Computed properties of Li2ZnO4 (I41/amd)

Li2ZnO4 was built from Cu2ZnO4 (I41/a) by replacing Cu by Li.

How was it computed?
The geometry is from PBEsol (our DFT code, 420 eV cutoff) under symmetry constraints.

Computing times, on virtual CPUs of a shared Intel Xeon (Granite Rapids) server
Method | k-points | One run
PBEsol (our DFT code) | 8×8×8 | 76 s on 1 CPU
r2SCAN (VASP) | 8×8×8 | not given
HSEsol (our DFT code) | 4×4×4 | 4.1 min on 1 CPU
One run is the wall time to compute the 14-atom cell from scratch, at fixed geometry with those k-points, plus any analysis of its bands, orbitals and charges, which differs between methods.

A machine-learned potential finds that this structure, once disturbed, distorts and gains at least 31 meV per atom. The density of states is a broadened average over interpolated bands, and can be 20% or more from the value at the Fermi level itself.

Where are the atoms?
The crystal is tetragonal (I41/amd). Its primitive cell in extended XYZ format, in Å:
14
Lattice="-5.718 0.0042 0 0.2491 -5.7126 0 2.7344 2.8542 4.1318" pbc="T T T"
O -2.859 -1.387 1.105
O -2.61 -4.322 1.105
O -1.472 0.061 3.027
O -1.347 -2.795 3.171
O 1.596 -2.918 3.171
O 0 -1.389 0.961
O 1.472 -0.061 3.027
O 0.249 -4.324 0.961
Li -1.429 0.001 1.033
Li -2.921 1.43 3.099
Li -2.797 -1.426 3.099
Li -4.288 0.003 1.033
Zn 0.125 -2.856 2.066
Zn -2.734 -2.854 0

What does the calculation predict?
Property | PBEsol
Formation energy (eV/atom) | −0.579
Volume per atom (Å³) | 9.64
Density of states within 0.4 eV of E_F (states/eV per atom) | 1.19
Highest phonon at Γ (cm⁻¹) | 549

It has no band gap in PBEsol, and the states at the Fermi level are mainly O p. r2SCAN in our DFT code has no result, as its relaxation didn't settle in 14 steps.

What is known of its stability?
At 0 K, PBEsol finds it unstable against strain. Local-orbital PBEsol in the program CP2K and the machine-learned potential MACE-MPA-0 relax the crystal into a higher symmetry, or very nearly so.